Relaxed structures: In2Te3

In In2Te3, one Te atom in 21 (3-fold site) was replaced by As, Se or Sb. All runs used one cell of 35 atoms, in which the atoms and the lattice relaxed.

In2Te3 (Cm), relaxed in PBEsol:
{"group": "Cm", "cell": {"a": 7.532, "b": 13.081, "c": 4.36, "beta": 125.31}, "sites": [["In", "4b", 0.0015, 0.1601, 0.0004], ["Te", "2a", 0.289, 0, 0.2929], ["Te", "4b", 0.2041, 0.3538, 0.2032]]}

As substituting for Te (3-fold site) in In2Te3 (Cm), 1 in 21, spin-polarized, relaxed in PBEsol:
35
Lattice="-8.5849 0.006 6.1387 2.1575 6.5319 9.2301 -2.1571 6.5129 -9.2169" pbc="T T T"
Te -2.104 6.539 -4.859
Te -6.374 6.582 -4.825
In -2.125 4.429 -3.082
In -2.18 8.657 -3.09
Te -8.6 4.624 -1.257
Te -4.303 4.634 -1.265
Te -4.327 8.437 -1.265
As -8.591 8.322 -1.18
In -4.255 2.105 -0.017
In -4.313 10.946 0
Te -2.203 6.511 1.301
Te -6.517 6.554 1.275
Te -6.426 1.914 1.814
Te -2.111 1.909 1.809
Te -6.501 11.169 1.781
Te -2.153 11.16 1.835
In -2.145 4.412 3.087
In -6.429 4.455 3.062
In -2.149 8.622 3.058
In -6.453 8.661 3.051
Te 0.062 4.637 4.84
Te -8.576 4.607 4.905
Te -4.298 4.606 4.915
Te -8.609 8.438 4.896
Te -4.306 8.429 4.9
Te 0.007 8.429 4.896
In -8.588 10.978 6.116
In -4.299 10.975 6.115
In -8.356 2.101 6.275
In -4.509 2.095 6.275
Te -6.439 6.487 7.435
Te -2.111 6.535 7.44
In -6.423 4.219 9.051
In -6.415 8.597 9.187
Te -6.446 6.605 13.62

Se substituting for Te (3-fold site) in In2Te3 (Cm), 1 in 21, relaxed in PBEsol:
35
Lattice="-8.6822 -0.0102 6.1296 2.1757 6.5161 9.1909 -2.1714 6.5367 -9.2062" pbc="T T T"
Te -2.153 6.51 -4.853
Te -6.547 6.548 -4.82
In -2.156 4.423 -3.079
In -2.202 8.599 -3.086
Te -4.387 8.417 -1.256
Te -8.681 4.629 -1.231
Te -4.325 4.611 -1.247
In -4.29 2.071 -0.014
In -4.335 10.949 -0.016
In 0.005 10.979 -0.004
Te -6.555 6.527 1.265
Te -2.2 6.516 1.286
Te -6.478 1.891 1.808
Te -2.116 1.895 1.833
Te -6.545 11.119 1.766
Te -2.176 11.15 1.825
In -6.502 4.435 3.03
In -6.528 8.603 3.048
In -2.174 4.431 3.063
In -2.16 8.609 3.054
Te 0.038 4.581 4.846
Te -8.66 4.623 4.878
Te -4.35 4.628 4.886
Te -8.706 8.436 4.882
Te -4.344 8.431 4.874
Te 0.02 8.403 4.878
In -4.339 10.958 6.126
In -8.602 2.11 6.164
In -4.417 2.104 6.154
Te -6.533 6.507 7.394
Te -2.164 6.494 7.408
Se -6.505 2.039 7.823
In -6.508 4.358 9.101
In -6.488 8.592 9.177
Te -6.488 6.541 13.584

Sb substituting for Te (3-fold site) in In2Te3 (Cm), 1 in 21, relaxed in PBEsol:
35
Lattice="-8.6246 0.0194 6.1473 2.165 6.5583 9.2538 -2.1782 6.5307 -9.2315" pbc="T T T"
Te -6.39 6.59 -4.858
Te -2.268 6.584 -4.863
In -2.149 4.462 -3.092
In -2.18 8.709 -3.092
Te -8.65 4.619 -1.293
Te -4.336 4.655 -1.27
Te -4.322 8.488 -1.261
Sb -8.653 8.231 -1.061
In -4.328 2.131 -0.01
In -4.353 11 0.006
Te -2.157 6.544 1.303
Te -6.486 6.572 1.299
Te -6.489 1.938 1.825
Te -2.168 1.938 1.792
Te -6.503 11.238 1.835
Te -2.164 11.186 1.82
In -6.469 8.701 3.05
In -2.151 4.44 3.08
In -6.46 4.475 3.087
In -2.172 8.652 3.058
Te -8.635 4.631 4.899
Te -4.303 4.62 4.918
Te 0.021 4.691 4.888
Te -8.636 8.466 4.881
Te -4.325 8.467 4.907
Te -0.012 8.489 4.903
In -8.64 11.006 6.109
In -4.312 11.015 6.124
In -8.464 2.102 6.233
In -4.455 2.099 6.254
Te -6.423 6.524 7.47
Te -2.12 6.585 7.473
In -6.455 4.316 9.156
In -6.466 8.636 9.21
Te -6.52 6.608 13.614
